Relaxed structures: Cd3Hg3Se2Te4

In Cd3Hg3Se2Te4, one Te atom in 8 (4-fold site) was replaced by As or Bi. All runs used one cell of 24 atoms, in which the atoms and the lattice relaxed.

Cd3Hg3Se2Te4 (P1), relaxed in PBEsol:
24
Lattice="0.005 8.7839 -0.0003 2.7677 4.3938 -7.1297 -10.7351 -2.2021 -0.0417" pbc="T T T"
Cd 2.767 7.171 -7.126
Cd 2.769 11.563 -7.126
Cd -0.993 6.31 -6.278
Cd -0.991 10.702 -6.278
Se 0.575 4.029 -5.999
Se 0.577 8.421 -6
Te -3.255 4.89 -5.408
Te -3.252 9.282 -5.408
Hg -5.291 2.197 -4.811
Hg -5.288 6.589 -4.811
Te -7.184 4.136 -4.608
Te -7.181 8.528 -4.608
Hg -9.349 2.382 -3.604
Hg -9.347 6.774 -3.604
Te -0.781 1.948 -2.559
Te -0.779 6.34 -2.559
Hg -2.674 4.404 -2.364
Hg -2.672 8.796 -2.365
Te -4.702 2.698 -1.772
Te -4.7 7.09 -1.772
Se -8.542 1.822 -1.167
Se -8.54 6.214 -1.167
Cd -6.975 -0.29 -0.898
Cd -6.972 4.102 -0.898

As substituting for Te (4-fold site) in Cd3Hg3Se2Te4 (P1), 1 in 8, relaxed in PBEsol:
24
Lattice="0.0186 8.6625 -0.0224 2.7738 4.3552 -7.1609 -10.6674 -2.1879 -0.0106" pbc="T T T"
Cd -7.875 9.251 -7.182
Cd -0.936 10.522 -6.376
Cd -0.96 6.293 -6.285
Se 0.58 3.987 -5.994
Se 0.657 8.336 -6.045
Te -3.184 4.812 -5.437
Te -3.182 9.141 -5.419
Hg -5.241 2.172 -4.826
Hg -5.256 6.456 -4.823
Te -7.143 4.084 -4.606
Te -7.122 8.413 -4.617
Hg 1.151 9.204 -3.571
Hg 1.375 4.458 -3.544
Te -0.741 6.276 -2.586
Hg -2.461 4.167 -2.478
As -0.842 1.914 -2.443
Hg -2.59 8.768 -2.271
Te -4.649 2.649 -1.79
Te -4.603 6.965 -1.83
Se -8.517 6.172 -1.187
Se -8.481 1.786 -1.124
Cd -6.884 -0.308 -0.916
Cd -6.919 4.088 -0.915
Cd -0.01 2.541 -0.054

As substituting for Te (4-fold site) in Cd3Hg3Se2Te4 (P1), 1 in 8, relaxed in r2SCAN:
24
Lattice="0.0222 8.8022 -0.0261 2.7861 4.4293 -7.2808 -10.819 -2.2275 -0.0526" pbc="T T T"
Cd -7.998 9.428 -7.35
Cd -0.95 10.661 -6.556
Cd -0.98 6.361 -6.452
Se 0.562 4.017 -6.076
Se 0.616 8.442 -6.135
Te -3.254 4.933 -5.554
Te -3.251 9.334 -5.546
Hg -5.32 2.229 -4.991
Hg -5.333 6.572 -4.953
Te -7.25 4.113 -4.765
Te -7.237 8.499 -4.778
Hg -9.417 2.346 -3.67
Hg 1.136 9.478 -3.656
Te -0.765 6.314 -2.589
Hg -2.501 4.218 -2.473
As -0.877 1.897 -2.421
Hg -2.624 8.892 -2.285
Te -4.677 7.121 -1.867
Te -4.725 2.722 -1.835
Se -8.632 6.243 -1.27
Se -8.593 1.792 -1.22
Cd -7.018 -0.347 -0.902
Cd -7.033 4.138 -0.922
Cd -0.007 2.644 -0.048

Bi substituting for Te (4-fold site) in Cd3Hg3Se2Te4 (P1), 1 in 8, relaxed in PBEsol:
24
Lattice="0.0433 8.6687 0.0078 2.8266 4.3418 -7.1787 -10.8035 -2.2196 -0.0083" pbc="T T T"
Cd 2.825 6.951 -7.15
Cd -0.968 6.235 -6.298
Cd -0.939 10.564 -6.297
Se 0.635 8.311 -6.051
Se 0.622 3.986 -6.024
Te -3.221 4.788 -5.435
Te -3.213 9.151 -5.427
Hg -5.24 6.506 -4.88
Hg -5.309 2.147 -4.803
Te -7.171 8.387 -4.619
Te -7.203 4.084 -4.545
Hg -9.358 2.259 -3.58
Hg -9.336 6.574 -3.618
Bi -0.742 1.966 -2.64
Te -0.745 6.281 -2.579
Hg -2.643 4.335 -2.357
Hg -2.693 8.717 -2.282
Te -4.699 2.629 -1.764
Te -4.692 6.893 -1.778
Se -8.564 1.777 -1.128
Se -8.604 6.147 -1.121
Cd -6.972 -0.32 -0.897
Cd -6.989 4.041 -0.881
Cd 0.018 7.081 0.003

Bi substituting for Te (4-fold site) in Cd3Hg3Se2Te4 (P1), 1 in 8, relaxed in r2SCAN:
24
Lattice="0.0443 8.8439 0.0056 2.8614 4.4316 -7.3154 -10.9473 -2.2649 -0.0122" pbc="T T T"
Cd 2.847 7.145 -7.27
Cd -0.957 6.322 -6.464
Cd -0.941 10.744 -6.479
Se 0.614 4.023 -6.096
Se 0.612 8.452 -6.125
Te -3.269 4.941 -5.55
Te -3.274 9.393 -5.554
Hg -5.367 2.227 -4.971
Hg -5.288 6.662 -5.02
Te -7.251 8.51 -4.771
Te -7.288 4.121 -4.684
Hg -9.46 2.324 -3.658
Hg 1.472 9.064 -3.685
Bi -0.772 1.957 -2.611
Te -0.766 6.331 -2.575
Hg -2.677 4.405 -2.347
Hg -2.714 8.88 -2.276
Te -4.763 2.731 -1.785
Te -4.762 7.097 -1.797
Se -8.658 1.795 -1.193
Se -8.721 6.254 -1.184
Cd -7.085 -0.341 -0.874
Cd -7.1 4.116 -0.88
Cd 0.015 7.239 -0.003
